Relaxed structures: Ag2Ga2SeS3

Biaxial strain was applied to Ag2Ga2SeS3 in the (001) plane. Positive strain is tensile. Indices refer to the conventional cell of the ordered crystal (P1). The atoms and the rest of the lattice relaxed, so that the only stress is the imposed one.

Ag2Ga2SeS3 (P1), relaxed in PBEsol (VASP):
16
Lattice="-6.7401 -0.0038 0.0032 -1.9919 6.5019 -0.0011 0.0275 0.0148 -7.9309" pbc="T T T"
Ag -4.755 3.197 -6.989
Se -4.599 0.583 -6.946
S -2.352 3.99 -6.912
Ga -2.241 6.159 -6.941
Ag -7.602 3.168 -5.198
S -1.13 0.701 -5.077
Ga -5.256 6.429 -4.892
S -5.393 4.162 -4.784
S -4.344 0.926 -2.986
Ga -4.143 3.409 -2.991
Ag -8.686 6.419 -2.993
Se -1.898 3.865 -2.917
S -5.444 4.165 -1.231
Ga -5.277 6.426 -1.071
S -1.14 0.67 -0.884
Ag -7.585 3.114 -0.619

Ag2Ga2SeS3 (P1), relaxed in r2SCAN (VASP):
16
Lattice="-6.7963 -0.0582 -0.001 -1.956 6.539 0.0005 0.0228 0.0117 -8.021" pbc="T T T"
Ag -4.752 3.152 -7.052
Se -4.646 0.499 -7.026
S -2.333 4.029 -6.997
Ga -2.226 6.196 -7.022
Ag -7.626 3.148 -5.259
S -1.179 0.686 -5.168
Ga -5.25 6.421 -4.946
S -5.39 4.157 -4.81
S -4.339 0.903 -3.019
Ga -4.146 3.4 -3.014
Se -1.917 3.895 -2.964
Ag -8.709 6.434 -3.035
S -5.432 4.156 -1.247
Ga -5.271 6.416 -1.082
S -1.188 0.656 -0.869
Ag -7.619 3.096 -0.663

Ag2Ga2SeS3 (P1), -1.2% biaxial strain in the (001) plane, relaxed in PBEsol (VASP):
16
Lattice="-6.6584 -0.0047 -0.0061 -1.9667 6.4241 0.0013 0.0159 0.0083 -8.0197" pbc="T T T"
Se -4.536 0.546 -7.024
Ag -4.82 3.142 -7.039
S -2.389 3.912 -7.005
Ga -2.217 6.077 -7.017
Ag -7.511 3.157 -5.332
S -1.09 0.692 -5.136
Ga -5.188 6.363 -4.938
S -5.32 4.107 -4.807
S -4.295 0.903 -3.016
Ga -4.082 3.343 -3.015
Se -1.837 3.788 -2.986
Ag -1.958 6.34 -3.016
S -5.346 4.105 -1.239
Ga -5.198 6.359 -1.086
S -1.097 0.677 -0.886
Ag -7.514 3.132 -0.647

Ag2Ga2SeS3 (P1), +1.2% biaxial strain in the (001) plane, relaxed in PBEsol (VASP):
16
Lattice="-6.8201 -0.0048 0.001 -2.0145 6.5801 -0.0002 0.0252 0.0131 -7.8582" pbc="T T T"
Se -4.664 0.615 -6.885
Ag -4.667 3.249 -6.919
Ga -2.268 6.24 -6.878
S -2.299 4.065 -6.848
Ag -7.698 3.155 -5.1
S -1.176 0.693 -5.028
Ga -5.336 6.49 -4.855
S -5.483 4.207 -4.759
S -4.396 0.934 -2.959
Ga -4.225 3.469 -2.962
Ag -8.764 6.511 -2.966
Se -1.98 3.949 -2.895
S -5.526 4.209 -1.191
Ga -5.355 6.487 -1.055
S -1.185 0.666 -0.879
Ag -7.689 3.111 -0.679

Ag2Ga2SeS3 (P1), +2.4% biaxial strain in the (001) plane, relaxed in PBEsol (VASP):
16
Lattice="-6.901 -0.0049 -0.0113 -2.0384 6.6582 0.0018 0.0108 0.0063 -7.7833" pbc="T T T"
Se -4.734 0.637 -6.816
Ag -4.624 3.291 -6.808
S -2.28 4.136 -6.817
Ga -2.308 6.316 -6.809
Ag -7.796 3.134 -5.09
S -1.221 0.676 -4.968
Ga -5.422 6.551 -4.808
S -5.591 4.255 -4.709
S -4.454 0.932 -2.923
Ga -4.307 3.53 -2.921
Se -2.058 4.018 -2.928
Ag -8.85 6.591 -2.924
S -5.59 4.252 -1.131
Ga -5.426 6.548 -1.034
S -1.228 0.677 -0.869
Ag -7.802 3.137 -0.789

Ag2Ga2SeS3 (P1), +2.4% biaxial strain in the (001) plane, relaxed in r2SCAN (VASP):
16
Lattice="-6.9603 -0.0595 -0.0111 -2.0033 6.6961 0.0004 0.0113 0.0082 -7.8573" pbc="T T T"
Se -4.796 0.561 -6.878
Ag -4.622 3.242 -6.872
S -2.263 4.172 -6.886
Ga -2.317 6.347 -6.875
Ag -7.799 3.098 -5.15
S -1.274 0.653 -5.034
Ga -5.435 6.57 -4.85
S -5.579 4.277 -4.737
Ga -4.297 3.564 -2.95
Se -2.051 4.016 -2.959
Ag -8.865 6.567 -2.95
S -4.464 0.923 -2.949
S -5.574 4.274 -1.16
Ga -5.44 6.568 -1.045
S -1.281 0.655 -0.856
Ag -7.801 3.103 -0.792

Ag2Ga2SeS3 (P1), +2.4% biaxial strain in the (001) plane, other dimensions held, relaxed in PBEsol (VASP):
16
Lattice="-6.901 -0.0049 0.0012 -2.0384 6.6582 -0.0004 0.0256 0.0135 -7.9315" pbc="T T T"
Se -4.698 0.649 -6.943
Ag -4.56 3.337 -6.946
S -2.208 4.147 -6.935
Ga -2.28 6.334 -6.941
S -1.208 0.674 -5.076
Ag -7.839 3.151 -5.093
Ga -5.41 6.537 -4.902
S -5.575 4.232 -4.811
S -4.432 0.913 -2.978
Ga -4.33 3.523 -2.976
Se -2.084 4.05 -2.963
Ag -8.864 6.635 -2.977
S -5.591 4.226 -1.15
Ga -5.426 6.531 -1.052
S -1.222 0.663 -0.875
Ag -7.846 3.137 -0.828
